Relaxed structures: Zr3Sb

In Zr3Sb, every Sb atom was replaced by P, As or Sn. Each began in the structure of Zr3Sb, and the atoms and the lattice relaxed within its symmetry.

Zr3Sb (I-4), relaxed in r2SCAN (VASP):
{"group": "I-4", "cell": {"a": 11.404, "c": 5.713}, "sites": [["Sb", "8g", 0.0359, 0.21, 0.2783], ["Zr", "8g", 0.0255, 0.1425, 0.7757], ["Zr", "8g", 0.0805, 0.6062, 0.9605], ["Zr", "8g", 0.1838, 0.7158, 0.5118]]}

Zr3Sb (I-4), relaxed in PBEsol (VASP):
{"group": "I-4", "cell": {"a": 11.28, "c": 5.644}, "sites": [["Sb", "8g", 0.034, 0.7111, 0.5274], ["Zr", "8g", 0.0238, 0.642, 0.0245], ["Zr", "8g", 0.0803, 0.1057, 0.2117], ["Zr", "8g", 0.1858, 0.2163, 0.7648]]}

Zr3Sb (I-4), relaxed in BEEF-vdW (VASP):
{"group": "I-4", "cell": {"a": 11.412, "c": 5.717}, "sites": [["Sb", "8g", 0.0343, 0.2106, 0.2774], ["Zr", "8g", 0.0241, 0.1425, 0.7748], ["Zr", "8g", 0.0805, 0.6059, 0.9613], ["Zr", "8g", 0.1855, 0.7161, 0.5136]]}

Zr3P (I-4), relaxed in r2SCAN (VASP):
{"group": "I-4", "cell": {"a": 10.905, "c": 5.338}, "sites": [["P", "8g", 0.0423, 0.7061, 0.0288], ["Zr", "8g", 0.0289, 0.636, 0.5218], ["Zr", "8g", 0.0831, 0.1083, 0.7402], ["Zr", "8g", 0.1796, 0.2167, 0.2453]]}

Zr3P (I-4), relaxed in PBEsol (VASP):
{"group": "I-4", "cell": {"a": 10.784, "c": 5.273}, "sites": [["P", "8g", 0.0412, 0.2069, 0.2778], ["Zr", "8g", 0.0276, 0.1358, 0.7706], ["Zr", "8g", 0.0826, 0.6083, 0.9924], ["Zr", "8g", 0.1804, 0.7177, 0.4962]]}

Zr3P (I-4), relaxed in BEEF-vdW (VASP):
{"group": "I-4", "cell": {"a": 10.903, "c": 5.334}, "sites": [["P", "8g", 0.0417, 0.2064, 0.7779], ["Zr", "8g", 0.0281, 0.1361, 0.2711], ["Zr", "8g", 0.0831, 0.6084, 0.4914], ["Zr", "8g", 0.1799, 0.7172, 0.9953]]}

Zr3As (I-4), relaxed in PBEsol (VASP):
{"group": "I-4", "cell": {"a": 10.96, "c": 5.378}, "sites": [["As", "8g", 0.0401, 0.2077, 0.2783], ["Zr", "8g", 0.0276, 0.1377, 0.7733], ["Zr", "8g", 0.0818, 0.6075, 0.9814], ["Zr", "8g", 0.1809, 0.717, 0.5006]]}

Zr3As (I-4), relaxed in BEEF-vdW (VASP):
{"group": "I-4", "cell": {"a": 11.093, "c": 5.449}, "sites": [["As", "8g", 0.0402, 0.7072, 0.5285], ["Zr", "8g", 0.0278, 0.6382, 0.024], ["Zr", "8g", 0.082, 0.1076, 0.2302], ["Zr", "8g", 0.1806, 0.2166, 0.7496]]}

Zr3Sn (I-4), relaxed in r2SCAN (VASP):
{"group": "I-4", "cell": {"a": 11.416, "c": 5.778}, "sites": [["Sn", "8g", 0.0338, 0.2105, 0.2729], ["Zr", "8g", 0.0259, 0.1449, 0.7685], ["Zr", "8g", 0.0832, 0.6062, 0.9537], ["Zr", "8g", 0.1866, 0.7172, 0.5147]]}

Zr3Sn (I-4), relaxed in PBEsol (VASP):
{"group": "I-4", "cell": {"a": 11.277, "c": 5.702}, "sites": [["Sn", "8g", 0.0309, 0.212, 0.2726], ["Zr", "8g", 0.0231, 0.1444, 0.7683], ["Zr", "8g", 0.0818, 0.6051, 0.9555], ["Zr", "8g", 0.1899, 0.7178, 0.5192]]}

Zr3Sn (I-4), relaxed in BEEF-vdW (VASP):
{"group": "I-4", "cell": {"a": 11.424, "c": 5.787}, "sites": [["Sn", "8g", 0.031, 0.7117, 0.5221], ["Zr", "8g", 0.0235, 0.6451, 0.0179], ["Zr", "8g", 0.0824, 0.1053, 0.2045], ["Zr", "8g", 0.1896, 0.2178, 0.7681]]}

Zr3As (I-4), held on the lattice of Zr3Sb, relaxed in r2SCAN (VASP):
{"group": "I-4", "cell": {"a": 11.404, "c": 5.713}, "sites": [["As", "8g", 0.0412, 0.2051, 0.2811], ["Zr", "8g", 0.0279, 0.1402, 0.7785], ["Zr", "8g", 0.0854, 0.6065, 0.9688], ["Zr", "8g", 0.1796, 0.7145, 0.4915]]}

Zr3As (I-4), held on the lattice of Zr3Sb, relaxed in PBEsol (VASP):
{"group": "I-4", "cell": {"a": 11.28, "c": 5.644}, "sites": [["As", "8g", 0.0407, 0.2065, 0.28], ["Zr", "8g", 0.0278, 0.1392, 0.7762], ["Zr", "8g", 0.0844, 0.6075, 0.9731], ["Zr", "8g", 0.1802, 0.7157, 0.4945]]}

Zr3As (I-4), held on the lattice of Zr3Sb, relaxed in BEEF-vdW (VASP):
{"group": "I-4", "cell": {"a": 11.412, "c": 5.717}, "sites": [["As", "8g", 0.0406, 0.2059, 0.2802], ["Zr", "8g", 0.0276, 0.1401, 0.7775], ["Zr", "8g", 0.0848, 0.6071, 0.9707], ["Zr", "8g", 0.1802, 0.7151, 0.4933]]}
